Tetragonal CeHfO4 from first principles

CeHfO4 was modelled from CeO2 (Fm-3m) by making a 1 + 1 superlattice of Ce and Hf (001) planes.

How was it computed?
PBEsol: plane-wave DFT (GPAW), gave the structure
mBJ: DFT with a model potential (VASP), at the PBEsol geometry
MACE-MPA-0+D3(BJ): machine-learned potential, relaxed for itself

Computing times, on virtual CPUs of a shared server
Method | k-points | One run
PBEsol (GPAW) | 7×7×5 | 71 s on 2 CPUs
mBJ (VASP) | 7×7×5 | not given
MACE-MPA-0+D3(BJ) | n/a | under 1 s on 1 CPU
One run is the wall time to compute the 6-atom cell from scratch, at fixed geometry with those k-points, plus any analysis of its bands, orbitals and charges, which differs between methods.

A machine-learned potential finds that this structure, once disturbed, distorts and gains at least 50 meV per atom.

Where are the atoms?
data_CeHfO4
_symmetry_space_group_name_H-M 'P4/mmm'
_symmetry_Int_Tables_number 123
_cell_length_a 3.688
_cell_length_b 3.688
_cell_length_c 5.248
_cell_angle_alpha 90
_cell_angle_beta 90
_cell_angle_gamma 90
loop_
_atom_site_label
_atom_site_fract_x
_atom_site_fract_y
_atom_site_fract_z
O1 0 0.5 0.2353
Hf1 0 0 0
Ce1 0.5 0.5 0.5

Ce has 8 O at 2.31 Å; Hf has 8 O at 2.22 Å.

What does the calculation predict?
Band gap (eV): PBEsol gives 1.92, mBJ gives 2.11
Formation energy (eV/atom): PBEsol gives −3.448, MACE-MPA-0+D3(BJ) gives −3.662
Volume per atom (Å³): PBEsol gives 11.90, MACE-MPA-0+D3(BJ) gives 12.03
Bulk modulus (GPa): MACE-MPA-0+D3(BJ) gives 222

In PBEsol the gap is nearly direct in this ordered cell; the valence edge is mainly O p; the conduction edge is mainly Ce f.

What is known of its stability?
At 0 K, MACE-MPA-0+D3(BJ) finds it unstable, with imaginary vibration in a supercell of 48 atoms (down to 211i cm⁻¹).